Magnetic moments of LiMn3Ni2O8 (Imm2)

The starting structure is Materials Project mp-755150.

Method
VASP relaxed the atoms and the lattice in PBE+U, with PBE PAW potentials (Li_sv, O, Mn_pv, Ni_pv), a 520 eV cutoff, Gaussian smearing of 0.05 eV, U = 3.9 eV on Mn d, U = 6.2 eV on Ni d and 5×5×5 k-points along the computed cell's own vectors. r2SCAN was run once at that geometry, with no U, from the same starting spins. The spins are collinear and spin–orbit coupling is left out, so no moment has an orbital part. An atom's moment is the part within a sphere round it, so the atoms' moments needn't add up to the cell's. In a test, such moments on V to Ni lay typically 0.2 to 0.4 μB from measured ordered moments. In a test, a search of spin orders like the one below ended with antiparallel spins for three in four known antiferromagnets, and with parallel ones for seven in eight ferromagnets.

Computing times, on virtual CPUs of a shared Intel Xeon server
Method | k-points | Work | Runs | Total CPU time
PBE+U (VASP) | 5×5×5 | 1 cell of 14 atoms, relaxed | 12 | 3.2 h
r2SCAN (VASP) | 5×5×5 | 1 cell of 14 atoms, fixed geometry | 1 | 27 min
A total includes any relaxation, mostly from another method's geometry, and further runs for band edges, spin states, other properties or references, whose cells and meshes can differ.

In a metal, r2SCAN tends to overstate moments. The PBE+U formation energy is against the pure elements, each relaxed by the same method but with no U on Mn or Ni. It includes the fitted corrections of Wang et al. (2021) that the Materials Project uses: −0.687 eV for each O, −1.668 eV for each Mn and −2.541 eV for each Ni. In a test on known compounds, such values lay typically 0.05 eV per atom from measured enthalpies, and over 0.18 in one case of ten. It doesn't show whether the crystal is stable against other compounds.

Structure
The crystal is orthorhombic, Imm2 (No. 44), with a = 5.844 Å, b = 5.906 Å, c = 8.592 Å. These and the sites are of the conventional cell, and the computed one has 14 atoms.

Element | Site | Position | Spin moment in PBE+U (μB) | Spin moment in r2SCAN (μB)
Li | 2a | 0, 0, 0.6120 | 0.00 | 0.00
O | 4c | 0.2294, 0, 0.0251 | −0.11 | 0.00
O | 4d | 0, 0.2202, 0.2460 | −0.04 | 0.05
O | 4d | 0, 0.2816, 0.7524 | −0.04 | 0.06
O | 4c | 0.2667, 0, 0.4744 | −0.08 | 0.04
Mn | 2b | 0, 1/2, 0.3859 | 4.43 | 4.28
Mn | 4c | 0.2539, 0, 0.2536 | 3.24 | 3.02
Ni | 4d | 0, 0.2532, 0.9995 | 1.67 | 1.46

Results
Net spin moment of the 14-atom cell: PBE+U gives 14.00 μB, r2SCAN gives 14.00 μB
Formation energy: PBE+U gives −1.755 eV/atom
Volume: PBE+U gives 10.59 Å³ per atom

In PBE+U the state given has parallel spins, and no gap or one of under 0.1 eV. Its spins started with sizes of 5 μB on Mn and 3 μB on Ni. The crystal was first relaxed from a start with parallel spins, and two other patterns of signs were then tried at that geometry. The first state is the one given. The nearest other had antiparallel spins that don't cancel, with a net moment of 4.25 μB for this cell, and lay 32 meV per atom of Mn or Ni above it. An order that wasn't tried may lie lower. The relaxation kept the symmetry of the atoms and their starting spins. Any distortions of under 0.02 Å were then averaged out.